Monoclinic In2Al2SeS5 from first principles

In2Al2SeS5 was modelled from InAlS3 (R32; itself made from In2S3 by substitution) by replacing 16.7% of the S by Se in an ordered pattern.

Method
GPAW relaxed the cell in PBEsol, with GPAW's PBE PAW data sets, plane waves to 550 eV, Gaussian smearing of 0.1 eV. That geometry also served for r2SCAN (VASP). A copy was also relaxed with the machine-learned potential PET-MAD-S 1.6.

Computing times, on virtual CPUs of a shared server
Method | k-points | One run
PBEsol (GPAW) | 7×7×7 | 4 min on 8 CPUs
r2SCAN (VASP) | 7×7×7 | not given
PET-MAD-S 1.6 | n/a | under 1 s on 1 CPU
One run is the wall time to compute the 10-atom cell from scratch, at fixed geometry with those k-points, plus any analysis of its bands, orbitals and charges, which differs between methods.

The formation energy's elemental references include the S8 molecule. In PBEsol, the valence edge lies off the points of symmetry and was only roughly located, which at times puts the hole mass 10% or more off.

Structure
data_In2Al2SeS5
_symmetry_space_group_name_H-M 'C2'
_symmetry_Int_Tables_number 5
_cell_length_a 11.035
_cell_length_b 6.381
_cell_length_c 6.794
_cell_angle_alpha 90
_cell_angle_beta 123.23
_cell_angle_gamma 90
loop_
_atom_site_label
_atom_site_fract_x
_atom_site_fract_y
_atom_site_fract_z
Al1 0.1008 0.4947 0.8109
Se1 0 0.7874 0.5
S1 0.1392 0.3596 0.5023
S2 0 0.6742 0
S3 0.339 0.6576 0.0024
In1 0.1089 0.0073 0.307

Properties
Property | Method and value
Band gap (eV) | PBEsol gives 1.16, r2SCAN gives 1.85
Formation energy (eV/atom) | PBEsol gives −0.782, PET-MAD-S 1.6 gives −0.923
Volume per atom (Å³) | PBEsol gives 20.01, PET-MAD-S 1.6 gives 20.27
Bulk modulus (GPa) | PET-MAD-S 1.6 gives 88
Harmonic-mean electron mass (m_e) | PBEsol gives 0.115
Harmonic-mean hole mass (m_e) | PBEsol gives 0.78

In PBEsol the gap is indirect; the valence edge is mainly S p and Se p; the conduction edge is mainly S s, In s and Al s.

Stability
At 0 K, PET-MAD-S 1.6 finds no imaginary vibration in a supercell of 80 atoms. Its PBEsol energy of mixing from InAlS3 and InAlSe3 in the R32 structure is +12 meV/atom.